Relaxed structures from a DFT study of Ga on Mo's site in MoSe2 (P63/mmc)

They can include metastable forms and reference structures, such as a clean host or a free molecule. Learned potentials proposed many of the starting structures, and made any amorphous part.

A periodic cell (GaMo17Se36, charge -1, atomic moments summing to 1.8 μB), relaxed in r2SCAN+rVV10:
54
Lattice="9.916 0 0 4.958 8.5875 0 0 0 13.0926" pbc="T T T"
Se 1.715 0.9 1.628
Se 4.97 0.935 1.554
Se 8.227 0.932 1.64
Se 3.275 3.8 1.64
Se 6.621 3.817 1.627
Se 9.902 3.911 1.624
Se 4.962 6.683 1.625
Se 8.29 6.701 1.558
Se 11.557 6.708 1.558
Mo 3.411 1.855 3.27
Mo 6.512 1.884 3.269
Ga 9.958 1.946 3.275
Mo 4.95 4.764 3.269
Mo 8.226 4.883 3.269
Mo 11.576 4.892 3.268
Mo 6.681 7.544 3.27
Mo 9.923 7.642 3.269
Mo 13.158 7.558 3.27
Se 1.719 0.897 4.914
Se 8.226 0.93 4.902
Se 3.274 3.802 4.899
Se 6.622 3.817 4.91
Se 9.902 3.911 4.916
Se 4.962 6.682 4.915
Se 4.972 0.934 4.984
Se 8.292 6.7 4.98
Se 11.556 6.706 4.98
Se 3.303 1.907 8.155
Se 6.611 1.906 8.155
Se 9.915 1.908 8.156
Se 4.955 4.769 8.157
Se 8.262 4.768 8.156
Se 11.566 4.769 8.155
Se 6.607 7.633 8.157
Se 9.915 7.635 8.161
Se 13.221 7.635 8.154
Mo 1.657 0.957 9.816
Mo 4.962 0.961 9.817
Mo 8.267 0.957 9.816
Mo 3.307 3.818 9.816
Mo 6.614 3.818 9.816
Mo 9.919 3.821 9.816
Mo 4.96 6.683 9.816
Mo 8.264 6.681 9.816
Mo 11.575 6.682 9.815
Se 3.302 1.906 11.478
Se 6.613 1.906 11.478
Se 9.915 1.907 11.476
Se 4.956 4.768 11.475
Se 8.261 4.768 11.475
Se 11.567 4.769 11.476
Se 6.608 7.633 11.476
Se 9.917 7.631 11.472
Se 13.22 7.635 11.477

A periodic cell (GaMo17Se36, charge +1), relaxed in r2SCAN+rVV10:
54
Lattice="9.916 0 0 4.958 8.5875 0 0 0 13.0926" pbc="T T T"
Se 8.067 0.831 1.421
Se 1.785 0.808 1.599
Se 4.922 0.941 1.627
Se 6.591 3.831 1.634
Se 9.863 3.991 1.629
Se 4.957 6.64 1.623
Se 8.295 6.691 1.556
Se 11.535 6.653 1.63
Se 3.228 3.776 1.74
Ga 9.848 1.848 2.721
Mo 6.556 1.915 3.244
Mo 13.206 7.574 3.242
Mo 4.951 4.762 3.318
Mo 8.175 4.921 3.314
Mo 6.686 7.474 3.295
Mo 9.907 7.633 3.312
Mo 3.369 1.829 3.375
Mo 11.53 4.868 3.387
Se 8.482 1.078 4.689
Se 1.721 0.873 4.922
Se 4.947 6.696 4.948
Se 5.041 0.944 4.984
Se 3.275 3.797 4.99
Se 6.625 3.792 4.953
Se 9.881 3.949 4.955
Se 11.601 6.766 4.987
Se 8.279 6.704 5.066
Se 3.302 1.902 8.14
Se 6.617 1.905 8.142
Se 9.918 1.909 8.147
Se 4.956 4.769 8.139
Se 8.267 4.768 8.145
Se 11.564 4.771 8.138
Se 6.61 7.64 8.147
Se 9.921 7.638 8.147
Se 13.224 7.639 8.143
Mo 1.657 0.959 9.805
Mo 4.963 0.962 9.796
Mo 8.272 0.959 9.806
Mo 3.308 3.818 9.792
Mo 6.613 3.82 9.794
Mo 9.921 3.821 9.802
Mo 4.963 6.68 9.794
Mo 8.268 6.683 9.796
Mo 11.576 6.681 9.795
Se 3.309 1.912 11.456
Se 6.608 1.914 11.453
Se 9.919 1.911 11.466
Se 4.955 4.767 11.452
Se 8.259 4.772 11.451
Se 11.574 4.771 11.454
Se 6.61 7.628 11.453
Se 9.921 7.633 11.452
Se 13.225 7.625 11.451

A periodic cell (GaMo17Se36, atomic moments summing to 2.7 μB), relaxed in r2SCAN+rVV10:
54
Lattice="9.916 0 0 4.958 8.5875 0 0 0 13.0926" pbc="T T T"
Se 1.702 0.903 1.608
Se 4.975 0.947 1.582
Se 8.248 0.937 1.625
Se 3.283 3.807 1.629
Se 6.617 3.814 1.625
Se 9.895 3.89 1.613
Se 4.96 6.681 1.619
Se 8.282 6.694 1.575
Se 11.562 6.695 1.58
Mo 3.376 1.868 3.266
Mo 6.542 1.888 3.275
Ga 9.957 1.943 3.273
Mo 4.952 4.766 3.27
Mo 8.244 4.86 3.272
Mo 11.568 4.857 3.272
Mo 6.673 7.572 3.267
Mo 9.924 7.641 3.27
Mo 13.17 7.582 3.265
Se 1.695 0.902 4.925
Se 8.242 0.943 4.917
Se 3.284 3.804 4.909
Se 6.616 3.817 4.92
Se 9.899 3.896 4.934
Se 4.957 6.683 4.916
Se 4.964 0.946 4.958
Se 8.282 6.695 4.965
Se 11.568 6.702 4.959
Se 3.304 1.907 8.158
Se 6.611 1.906 8.157
Se 9.916 1.908 8.157
Se 4.955 4.77 8.159
Se 8.262 4.77 8.158
Se 11.567 4.769 8.157
Se 6.608 7.632 8.159
Se 9.915 7.634 8.162
Se 13.222 7.634 8.158
Mo 1.656 0.956 9.816
Mo 4.961 0.96 9.816
Mo 8.267 0.957 9.816
Mo 3.306 3.818 9.816
Mo 6.613 3.818 9.815
Mo 9.918 3.821 9.815
Mo 4.96 6.682 9.817
Mo 8.264 6.681 9.816
Mo 11.574 6.681 9.815
Se 3.303 1.907 11.475
Se 6.612 1.908 11.474
Se 9.915 1.908 11.474
Se 4.956 4.768 11.473
Se 8.261 4.769 11.472
Se 11.567 4.77 11.473
Se 6.609 7.633 11.474
Se 9.916 7.632 11.47
Se 13.22 7.634 11.474

A periodic cell (GaMo17Se36, charge -3), relaxed in r2SCAN+rVV10:
54
Lattice="9.916 0 0 4.958 8.5875 0 0 0 13.0926" pbc="T T T"
Se 4.968 0.937 1.543
Se 1.697 0.909 1.631
Se 8.23 0.933 1.644
Se 3.279 3.8 1.631
Se 6.614 3.82 1.618
Se 9.903 3.895 1.619
Se 4.964 6.673 1.625
Se 8.284 6.697 1.575
Se 11.561 6.703 1.55
Mo 3.405 1.855 3.265
Mo 6.501 1.888 3.261
Ga 9.946 1.938 3.266
Mo 4.948 4.76 3.263
Mo 8.242 4.861 3.259
Mo 11.57 4.88 3.261
Mo 13.158 7.545 3.267
Mo 6.671 7.563 3.267
Mo 9.924 7.64 3.263
Se 1.706 0.902 4.905
Se 8.23 0.927 4.888
Se 3.276 3.803 4.894
Se 6.617 3.821 4.899
Se 9.901 3.886 4.901
Se 4.963 6.669 4.911
Se 4.971 0.936 4.982
Se 8.287 6.693 4.95
Se 11.558 6.699 4.976
Se 3.304 1.905 8.132
Se 6.614 1.902 8.133
Se 9.916 1.909 8.137
Se 4.957 4.769 8.133
Se 8.262 4.768 8.135
Se 11.567 4.768 8.134
Se 6.607 7.629 8.133
Se 9.917 7.634 8.139
Se 13.221 7.636 8.13
Mo 1.66 0.952 9.797
Mo 4.962 0.961 9.801
Mo 8.266 0.955 9.799
Mo 3.307 3.817 9.8
Mo 6.614 3.815 9.8
Mo 9.918 3.825 9.802
Mo 4.959 6.683 9.801
Mo 8.262 6.68 9.8
Mo 11.576 6.679 9.8
Se 3.301 1.905 11.467
Se 6.614 1.904 11.47
Se 9.917 1.906 11.462
Se 4.957 4.768 11.467
Se 8.258 4.768 11.466
Se 11.568 4.769 11.467
Se 6.609 7.635 11.466
Se 9.917 7.633 11.462
Se 13.219 7.638 11.467

A periodic cell (GaMo17Se36, charge -2, atomic moments summing to 0.9 μB), relaxed in r2SCAN+rVV10:
54
Lattice="9.916 0 0 4.958 8.5875 0 0 0 13.0926" pbc="T T T"
Se 1.709 0.898 1.62
Se 4.96 0.944 1.585
Se 3.293 3.82 1.628
Se 6.602 3.819 1.625
Se 9.891 3.877 1.623
Se 4.952 6.71 1.645
Se 8.292 6.682 1.56
Se 11.548 6.687 1.571
Se 8.234 0.939 1.675
Mo 3.382 1.898 3.27
Mo 6.514 1.907 3.282
Ga 9.985 1.947 3.26
Mo 4.951 4.779 3.274
Mo 8.213 4.864 3.268
Mo 11.582 4.856 3.269
Mo 6.715 7.555 3.271
Mo 9.908 7.617 3.274
Mo 13.124 7.563 3.286
Se 1.697 0.901 4.906
Se 8.216 0.926 4.911
Se 3.288 3.818 4.914
Se 6.605 3.825 4.923
Se 9.887 3.857 4.899
Se 4.959 6.706 4.91
Se 4.949 0.942 4.966
Se 8.29 6.678 4.981
Se 11.538 6.673 4.981
Se 13.22 7.636 8.149
Se 3.303 1.908 8.152
Se 6.612 1.907 8.15
Se 9.915 1.909 8.152
Se 4.956 4.771 8.152
Se 8.263 4.769 8.153
Se 11.566 4.768 8.151
Se 6.608 7.633 8.153
Se 9.915 7.636 8.157
Mo 1.656 0.956 9.814
Mo 4.96 0.962 9.815
Mo 8.265 0.957 9.813
Mo 3.305 3.819 9.814
Mo 6.612 3.818 9.813
Mo 9.917 3.821 9.815
Mo 4.959 6.683 9.814
Mo 8.263 6.68 9.814
Mo 11.574 6.68 9.813
Se 3.302 1.907 11.477
Se 6.613 1.906 11.477
Se 9.915 1.907 11.476
Se 4.956 4.77 11.476
Se 8.26 4.768 11.475
Se 11.567 4.77 11.476
Se 6.609 7.634 11.475
Se 9.917 7.633 11.471
Se 13.22 7.636 11.476

A periodic cell (GaMo17Se36, charge +1), relaxed in r2SCAN+rVV10:
54
Lattice="9.916 0 0 4.958 8.5875 0 0 0 13.0926" pbc="T T T"
Se 8.302 6.705 1.529
Se 1.748 0.874 1.621
Se 4.977 0.939 1.574
Se 8.237 0.933 1.627
Se 6.631 3.818 1.629
Se 9.901 3.948 1.622
Se 4.967 6.686 1.625
Se 11.567 6.713 1.57
Se 3.27 3.797 1.651
Ga 9.992 1.962 3.22
Mo 3.422 1.853 3.288
Mo 6.532 1.892 3.274
Mo 4.962 4.771 3.282
Mo 8.201 4.926 3.278
Mo 11.584 4.908 3.283
Mo 6.705 7.501 3.273
Mo 9.927 7.642 3.279
Mo 13.175 7.563 3.283
Se 1.732 0.888 4.915
Se 8.267 0.949 4.898
Se 3.271 3.799 4.919
Se 6.634 3.816 4.928
Se 9.901 3.929 4.915
Se 4.971 6.691 4.932
Se 4.989 0.938 4.988
Se 8.299 6.705 5.028
Se 11.565 6.714 4.991
Se 3.315 1.913 8.159
Se 6.623 1.914 8.159
Se 9.929 1.915 8.159
Se 4.966 4.776 8.159
Se 8.273 4.775 8.161
Se 11.58 4.777 8.158
Se 6.619 7.641 8.164
Se 9.929 7.644 8.165
Se 13.233 7.641 8.16
Mo 1.667 0.965 9.819
Mo 4.974 0.968 9.816
Mo 8.281 0.966 9.817
Mo 3.319 3.826 9.816
Mo 6.623 3.825 9.816
Mo 9.931 3.827 9.816
Mo 4.971 6.687 9.816
Mo 8.277 6.689 9.816
Mo 11.587 6.688 9.816
Se 3.317 1.916 11.475
Se 6.623 1.915 11.473
Se 9.928 1.916 11.477
Se 4.967 4.774 11.474
Se 8.273 4.775 11.47
Se 11.58 4.777 11.473
Se 6.62 7.638 11.472
Se 9.931 7.639 11.467
Se 13.233 7.639 11.473

A periodic cell (GaMo17Se36, atomic moments summing to 0.9 μB), relaxed in r2SCAN+rVV10:
54
Lattice="9.916 0 0 4.958 8.5875 0 0 0 13.0926" pbc="T T T"
Se 8.101 0.853 1.441
Se 1.771 0.836 1.601
Se 4.94 0.939 1.605
Se 6.581 3.835 1.632
Se 9.88 3.972 1.619
Se 4.958 6.633 1.624
Se 8.288 6.691 1.59
Se 11.543 6.672 1.605
Se 3.211 3.765 1.729
Ga 9.851 1.857 2.791
Mo 6.551 1.915 3.243
Mo 13.204 7.569 3.24
Mo 4.93 4.752 3.309
Mo 8.196 4.871 3.297
Mo 6.656 7.518 3.288
Mo 9.931 7.644 3.304
Mo 3.389 1.813 3.361
Mo 11.528 4.894 3.368
Se 8.463 1.067 4.713
Se 1.719 0.891 4.916
Se 6.609 3.802 4.936
Se 9.898 3.927 4.938
Se 4.946 6.679 4.936
Se 5.05 0.941 4.992
Se 3.255 3.788 4.974
Se 8.276 6.694 5.015
Se 11.604 6.773 4.995
Se 3.304 1.903 8.142
Se 6.619 1.906 8.146
Se 9.918 1.909 8.15
Se 4.956 4.769 8.141
Se 8.266 4.768 8.146
Se 11.565 4.771 8.141
Se 6.61 7.637 8.147
Se 9.92 7.636 8.148
Se 13.225 7.641 8.146
Mo 1.657 0.957 9.806
Mo 4.964 0.96 9.8
Mo 8.271 0.959 9.81
Mo 3.307 3.818 9.796
Mo 6.613 3.82 9.799
Mo 9.92 3.822 9.805
Mo 4.962 6.68 9.799
Mo 8.267 6.682 9.8
Mo 11.576 6.682 9.8
Se 3.309 1.91 11.459
Se 6.609 1.913 11.459
Se 9.92 1.911 11.468
Se 4.954 4.767 11.457
Se 8.26 4.772 11.458
Se 11.574 4.771 11.458
Se 6.61 7.629 11.458
Se 9.919 7.633 11.456
Se 13.225 7.627 11.458

A periodic cell (GaMo17Se36, charge -3), relaxed in r2SCAN+rVV10:
54
Lattice="9.916 0 0 4.958 8.5875 0 0 0 13.0926" pbc="T T T"
Se 4.947 0.934 1.551
Se 8.216 0.923 1.595
Se 3.278 3.796 1.642
Se 6.616 3.824 1.622
Se 4.971 6.665 1.625
Se 8.28 6.689 1.589
Se 11.552 6.678 1.559
Se 1.661 0.908 1.671
Se 9.888 3.852 1.669
Mo 6.509 1.886 3.239
Mo 13.165 7.548 3.244
Mo 3.398 1.859 3.284
Mo 4.953 4.758 3.272
Mo 8.239 4.859 3.281
Mo 11.575 4.865 3.284
Mo 6.671 7.557 3.285
Mo 9.923 7.635 3.269
Ga 10.049 1.982 3.356
Se 8.282 0.958 4.816
Se 3.287 3.803 4.917
Se 6.615 3.804 4.905
Se 4.952 6.671 4.913
Se 1.73 0.882 4.959
Se 4.989 0.938 4.977
Se 9.897 3.913 4.959
Se 8.289 6.694 4.965
Se 11.575 6.71 4.971
Se 3.29 1.893 8.167
Se 6.599 1.889 8.167
Se 9.899 1.894 8.167
Se 4.942 4.755 8.166
Se 8.245 4.754 8.168
Se 11.553 4.755 8.167
Se 6.59 7.614 8.167
Se 9.903 7.62 8.173
Se 13.206 7.622 8.164
Mo 1.642 0.937 9.827
Mo 4.946 0.947 9.833
Mo 8.249 0.94 9.834
Mo 3.291 3.803 9.833
Mo 6.597 3.8 9.831
Mo 9.902 3.809 9.831
Mo 4.942 6.668 9.832
Mo 8.246 6.666 9.831
Mo 11.561 6.664 9.833
Se 3.285 1.891 11.497
Se 6.6 1.89 11.503
Se 9.902 1.893 11.493
Se 4.942 4.754 11.498
Se 8.244 4.755 11.495
Se 11.552 4.753 11.497
Se 6.594 7.621 11.496
Se 9.902 7.618 11.492
Se 13.205 7.623 11.501

A periodic cell (GaMo17Se36, charge -3), relaxed in r2SCAN+rVV10:
54
Lattice="9.916 0 0 4.958 8.5875 0 0 0 13.0926" pbc="T T T"
Se 4.941 1.023 1.549
Se 8.197 0.994 1.53
Se 3.287 3.882 1.642
Se 6.627 3.916 1.615
Se 4.987 6.75 1.618
Se 8.29 6.777 1.587
Se 11.555 6.751 1.557
Se 1.653 0.984 1.678
Se 9.88 3.935 1.672
Mo 6.53 1.971 3.211
Mo 13.181 7.644 3.215
Mo 3.397 1.951 3.291
Mo 4.962 4.845 3.269
Mo 11.583 4.941 3.29
Mo 8.248 4.95 3.285
Mo 6.685 7.641 3.289
Mo 9.931 7.722 3.264
Ga 10.205 2.153 3.389
Se 8.355 1.08 4.73
Se 3.304 3.894 4.926
Se 6.625 3.882 4.894
Se 4.954 6.764 4.902
Se 1.764 0.944 4.996
Se 5.016 1.029 4.963
Se 9.898 4.034 4.995
Se 8.305 6.783 4.968
Se 11.597 6.811 4.957
Se 3.31 1.903 8.163
Se 6.62 1.897 8.16
Se 9.917 1.903 8.162
Se 4.962 4.765 8.161
Se 8.263 4.764 8.164
Se 11.573 4.766 8.163
Se 6.609 7.624 8.163
Se 9.923 7.63 8.167
Se 13.224 7.632 8.16
Mo 1.661 0.948 9.821
Mo 8.268 0.95 9.83
Mo 4.967 0.956 9.828
Mo 3.31 3.814 9.828
Mo 6.615 3.807 9.825
Mo 9.921 3.819 9.825
Mo 4.96 6.678 9.827
Mo 8.266 6.676 9.824
Mo 11.58 6.674 9.829
Se 3.304 1.901 11.49
Se 6.619 1.899 11.5
Se 9.921 1.903 11.487
Se 4.961 4.764 11.492
Se 8.263 4.765 11.487
Se 11.571 4.763 11.491
Se 6.613 7.631 11.488
Se 9.92 7.628 11.486
Se 13.224 7.633 11.497

A periodic cell (GaMo37Se76, charge -1, atomic moments summing to 1.8 μB), relaxed in r2SCAN+rVV10:
114
Lattice="-11.5687 -8.5875 0 -13.2214 5.725 0 -6.6107 0 -13.0926" pbc="T T T"
Se -16.486 -7.68 -11.452
Se -24.779 -4.782 -11.478
Se -21.465 -4.79 -11.458
Se -14.915 -4.795 -11.454
Se -18.182 -4.664 -11.457
Se -26.406 -1.942 -11.505
Se -23.133 -1.916 -11.481
Se -13.242 -1.928 -11.478
Se -9.96 -1.945 -11.494
Se -19.847 -1.844 -11.503
Se -16.527 -1.841 -11.508
Se -24.819 0.932 -11.485
Se -11.611 0.924 -11.502
Se -8.317 0.905 -11.453
Se -21.512 0.963 -11.481
Se -18.185 0.975 -11.476
Se -14.872 0.957 -11.486
Se -19.845 3.802 -11.478
Se -16.506 3.79 -11.497
Ga -18.175 -6.669 -9.819
Mo -14.777 -6.742 -9.82
Mo -26.435 -3.832 -9.819
Mo -23.133 -3.823 -9.82
Mo -13.239 -3.834 -9.82
Mo -19.862 -3.689 -9.82
Mo -16.518 -3.678 -9.82
Mo -8.314 -1.055 -9.82
Mo -24.79 -0.975 -9.82
Mo -11.594 -0.97 -9.82
Mo -21.495 -0.935 -9.82
Mo -18.182 -0.929 -9.82
Mo -14.882 -0.94 -9.819
Mo -23.184 1.892 -9.82
Mo -19.852 1.906 -9.82
Mo -16.508 1.909 -9.819
Mo -13.226 1.894 -9.819
Mo -10.015 1.856 -9.82
Mo -18.152 4.666 -9.82
Se -16.486 -7.68 -8.187
Se -21.464 -4.79 -8.182
Se -14.915 -4.795 -8.186
Se -11.598 -4.793 -8.155
Se -18.182 -4.666 -8.184
Se -23.133 -1.917 -8.159
Se -13.242 -1.928 -8.161
Se -8.317 0.905 -8.187
Se -21.512 0.963 -8.158
Se -18.186 0.975 -8.163
Se -14.872 0.956 -8.153
Se -19.845 3.802 -8.162
Se -13.21 3.806 -8.161
Se -26.406 -1.942 -8.133
Se -9.96 -1.945 -8.146
Se -19.847 -1.844 -8.137
Se -16.527 -1.841 -8.131
Se -11.611 0.924 -8.137
Se -16.506 3.79 -8.142
Se -18.177 -6.678 -4.939
Se -14.871 -6.679 -4.935
Se -11.567 -6.678 -4.928
Se -23.137 -3.815 -4.931
Se -19.832 -3.815 -4.936
Se -16.524 -3.816 -4.936
Se -13.22 -3.818 -4.932
Se -9.916 -3.818 -4.931
Se -21.486 -0.954 -4.93
Se -18.179 -0.953 -4.932
Se -14.872 -0.954 -4.932
Se -11.568 -0.954 -4.933
Se -8.262 -0.954 -4.938
Se -4.956 -0.953 -4.936
Se -19.832 1.908 -4.933
Se -16.526 1.909 -4.932
Se -13.221 1.911 -4.932
Se -9.915 1.91 -4.937
Se -14.872 4.773 -4.93
Mo -13.221 -7.632 -3.269
Mo -21.484 -4.77 -3.273
Mo -18.178 -4.769 -3.277
Mo -14.873 -4.771 -3.273
Mo -11.568 -4.769 -3.269
Mo -8.263 -4.771 -3.271
Mo -23.136 -1.908 -3.268
Mo -19.832 -1.908 -3.272
Mo -16.526 -1.909 -3.274
Mo -13.22 -1.909 -3.272
Mo -9.914 -1.908 -3.274
Mo -6.61 -1.908 -3.274
Mo -18.179 0.955 -3.272
Mo -14.873 0.955 -3.272
Mo -11.567 0.955 -3.275
Mo -8.262 0.955 -3.278
Mo -4.956 0.955 -3.276
Mo -16.526 3.818 -3.272
Mo -13.22 3.818 -3.271
Se -14.874 -6.679 -1.611
Se -11.568 -6.678 -1.606
Se -23.136 -3.816 -1.609
Se -19.83 -3.817 -1.615
Se -16.526 -3.817 -1.614
Se -13.221 -3.816 -1.609
Se -9.914 -3.814 -1.61
Se -6.611 -3.815 -1.612
Se -21.483 -0.954 -1.608
Se -18.178 -0.954 -1.614
Se -14.874 -0.954 -1.614
Se -11.567 -0.953 -1.615
Se -8.261 -0.952 -1.617
Se -4.958 -0.952 -1.614
Se -16.526 1.909 -1.613
Se -13.22 1.909 -1.612
Se -9.914 1.908 -1.616
Se -6.61 1.91 -1.618
Se -14.874 4.772 -1.609

A periodic cell (GaMo37Se76, charge +1), relaxed in r2SCAN+rVV10:
114
Lattice="-11.5687 -8.5875 0 -13.2214 5.725 0 -6.6107 0 -13.0926" pbc="T T T"
Se -8.489 0.826 -11.653
Se -16.367 -7.732 -11.48
Se -9.975 -1.967 -11.461
Se -11.642 0.938 -11.464
Se -19.816 3.793 -11.465
Se -24.78 -4.767 -11.429
Se -21.474 -4.735 -11.441
Se -18.179 -4.59 -11.435
Se -26.396 -1.923 -11.424
Se -23.133 -1.902 -11.421
Se -16.52 -1.851 -11.417
Se -13.249 -1.937 -11.417
Se -19.833 -1.845 -11.43
Se -24.827 0.948 -11.415
Se -21.508 0.957 -11.435
Se -18.181 0.97 -11.419
Se -14.874 0.96 -11.418
Se -16.481 3.783 -11.441
Se -14.948 -4.801 -11.324
Ga -18.277 -6.764 -10.369
Mo -8.296 -1.016 -9.851
Mo -26.421 -3.824 -9.754
Mo -23.129 -3.82 -9.767
Mo -11.584 -0.959 -9.78
Mo -21.488 -0.932 -9.76
Mo -23.158 1.897 -9.765
Mo -19.855 1.921 -9.776
Mo -16.518 1.916 -9.755
Mo -13.218 1.919 -9.765
Mo -9.987 1.904 -9.843
Mo -18.143 4.666 -9.781
Mo -14.772 -6.766 -9.698
Mo -13.238 -3.823 -9.731
Mo -19.888 -3.703 -9.743
Mo -16.552 -3.665 -9.68
Mo -24.774 -0.952 -9.75
Mo -18.174 -0.919 -9.745
Mo -14.864 -0.936 -9.748
Se -8.097 1.051 -8.394
Se -16.453 -7.659 -8.159
Se -21.465 -4.79 -8.121
Se -14.915 -4.791 -8.076
Se -11.574 -4.768 -8.084
Se -18.173 -4.631 -8.112
Se -26.36 -1.941 -8.057
Se -23.121 -1.913 -8.096
Se -13.216 -1.906 -8.09
Se -9.91 -1.895 -8.131
Se -19.847 -1.841 -8.073
Se -21.499 0.974 -8.1
Se -18.198 0.996 -8.098
Se -14.858 0.975 -8.092
Se -11.55 0.953 -8.124
Se -19.849 3.841 -8.135
Se -16.509 3.804 -8.083
Se -13.198 3.811 -8.095
Se -16.51 -1.795 -8.044
Se -18.177 -6.677 -4.917
Se -14.871 -6.682 -4.917
Se -11.565 -6.677 -4.903
Se -23.131 -3.814 -4.911
Se -19.827 -3.813 -4.915
Se -16.528 -3.811 -4.918
Se -13.216 -3.816 -4.911
Se -9.913 -3.814 -4.909
Se -21.484 -0.953 -4.908
Se -18.178 -0.953 -4.908
Se -14.869 -0.953 -4.909
Se -11.562 -0.952 -4.913
Se -4.957 -0.953 -4.915
Se -8.26 -0.948 -4.914
Se -19.831 1.911 -4.91
Se -16.526 1.907 -4.911
Se -13.216 1.907 -4.914
Se -9.907 1.906 -4.917
Se -14.872 4.773 -4.911
Mo -13.22 -7.633 -3.25
Mo -21.479 -4.772 -3.257
Mo -18.176 -4.768 -3.257
Mo -14.873 -4.767 -3.261
Mo -8.261 -4.768 -3.252
Mo -19.83 -1.908 -3.252
Mo -16.524 -1.906 -3.253
Mo -13.216 -1.906 -3.255
Mo -9.911 -1.905 -3.253
Mo -6.609 -1.906 -3.254
Mo -18.179 0.956 -3.251
Mo -14.871 0.956 -3.254
Mo -11.562 0.955 -3.256
Mo -8.258 0.957 -3.253
Mo -4.957 0.955 -3.258
Mo -16.527 3.817 -3.256
Mo -13.216 3.814 -3.259
Mo -11.565 -4.768 -3.248
Mo -23.133 -1.908 -3.248
Se -14.878 -6.672 -1.603
Se -11.566 -6.678 -1.587
Se -23.133 -3.822 -1.597
Se -19.828 -3.817 -1.595
Se -16.523 -3.816 -1.597
Se -13.223 -3.814 -1.596
Se -9.91 -3.812 -1.591
Se -6.61 -3.815 -1.591
Se -21.479 -0.951 -1.591
Se -18.176 -0.953 -1.592
Se -14.87 -0.953 -1.594
Se -11.564 -0.952 -1.594
Se -8.259 -0.951 -1.593
Se -4.956 -0.952 -1.596
Se -16.524 1.909 -1.595
Se -13.216 1.908 -1.597
Se -9.912 1.91 -1.595
Se -6.606 1.912 -1.597
Se -14.87 4.763 -1.601

A periodic cell (GaMo37Se76, atomic moments summing to 0.9 μB), relaxed in r2SCAN+rVV10:
114
Lattice="-11.5687 -8.5875 0 -13.2214 5.725 0 -6.6107 0 -13.0926" pbc="T T T"
Se -16.465 -7.692 -11.464
Se -24.79 -4.785 -11.474
Se -21.489 -4.785 -11.462
Se -14.905 -4.79 -11.456
Se -18.201 -4.686 -11.464
Se -26.408 -1.94 -11.495
Se -23.139 -1.916 -11.477
Se -19.854 -1.86 -11.495
Se -16.538 -1.868 -11.499
Se -13.249 -1.927 -11.474
Se -9.976 -1.947 -11.496
Se -24.814 0.935 -11.477
Se -14.888 0.944 -11.479
Se -11.629 0.927 -11.497
Se -8.353 0.904 -11.462
Se -21.509 0.96 -11.479
Se -18.199 0.963 -11.473
Se -19.852 3.825 -11.459
Se -16.501 3.777 -11.498
Ga -18.166 -6.668 -9.852
Mo -14.783 -6.726 -9.814
Mo -26.444 -3.838 -9.814
Mo -23.147 -3.822 -9.814
Mo -13.24 -3.832 -9.814
Mo -19.884 -3.715 -9.815
Mo -16.52 -3.713 -9.814
Mo -24.791 -0.972 -9.814
Mo -14.892 -0.954 -9.814
Mo -11.6 -0.969 -9.814
Mo -8.362 -1.038 -9.815
Mo -21.5 -0.939 -9.814
Mo -18.193 -0.946 -9.814
Mo -23.172 1.892 -9.814
Mo -19.858 1.905 -9.814
Mo -16.529 1.895 -9.814
Mo -13.243 1.891 -9.814
Mo -10.036 1.876 -9.816
Mo -18.116 4.68 -9.814
Se -16.475 -7.686 -8.18
Se -21.488 -4.786 -8.168
Se -14.906 -4.791 -8.171
Se -11.593 -4.79 -8.15
Se -18.2 -4.7 -8.18
Se -23.139 -1.917 -8.151
Se -13.248 -1.927 -8.154
Se -8.339 0.913 -8.185
Se -18.199 0.963 -8.155
Se -19.852 3.826 -8.169
Se -13.221 3.802 -8.154
Se -26.409 -1.94 -8.132
Se -19.853 -1.862 -8.133
Se -16.538 -1.869 -8.13
Se -9.974 -1.945 -8.133
Se -14.888 0.944 -8.149
Se -11.627 0.927 -8.133
Se -21.509 0.96 -8.149
Se -16.502 3.778 -8.13
Se -18.177 -6.679 -4.936
Se -14.872 -6.679 -4.931
Se -11.568 -6.678 -4.925
Se -23.137 -3.815 -4.93
Se -19.832 -3.816 -4.933
Se -16.525 -3.817 -4.933
Se -13.22 -3.818 -4.929
Se -9.916 -3.817 -4.929
Se -21.485 -0.954 -4.929
Se -18.178 -0.954 -4.93
Se -14.872 -0.954 -4.929
Se -11.568 -0.954 -4.93
Se -8.263 -0.953 -4.935
Se -4.957 -0.953 -4.933
Se -19.831 1.909 -4.931
Se -16.526 1.909 -4.929
Se -13.222 1.911 -4.93
Se -9.915 1.91 -4.934
Se -14.873 4.773 -4.928
Mo -13.221 -7.632 -3.267
Mo -21.484 -4.77 -3.272
Mo -18.177 -4.77 -3.274
Mo -14.873 -4.771 -3.271
Mo -11.567 -4.77 -3.267
Mo -8.262 -4.77 -3.272
Mo -23.136 -1.908 -3.268
Mo -19.831 -1.907 -3.272
Mo -16.525 -1.909 -3.271
Mo -13.22 -1.909 -3.27
Mo -9.914 -1.907 -3.272
Mo -6.61 -1.907 -3.273
Mo -18.178 0.955 -3.271
Mo -14.873 0.955 -3.27
Mo -11.567 0.956 -3.272
Mo -8.262 0.955 -3.276
Mo -4.956 0.955 -3.274
Mo -16.526 3.818 -3.271
Mo -13.22 3.818 -3.271
Se -14.875 -6.678 -1.61
Se -11.567 -6.678 -1.606
Se -23.136 -3.817 -1.609
Se -19.831 -3.817 -1.614
Se -16.526 -3.817 -1.612
Se -13.221 -3.816 -1.609
Se -9.913 -3.815 -1.61
Se -6.61 -3.816 -1.613
Se -21.483 -0.953 -1.61
Se -18.178 -0.954 -1.613
Se -14.874 -0.954 -1.612
Se -11.566 -0.953 -1.613
Se -8.262 -0.952 -1.615
Se -4.958 -0.953 -1.614
Se -16.526 1.909 -1.612
Se -13.22 1.91 -1.612
Se -9.914 1.909 -1.615
Se -6.611 1.909 -1.616
Se -14.873 4.771 -1.609
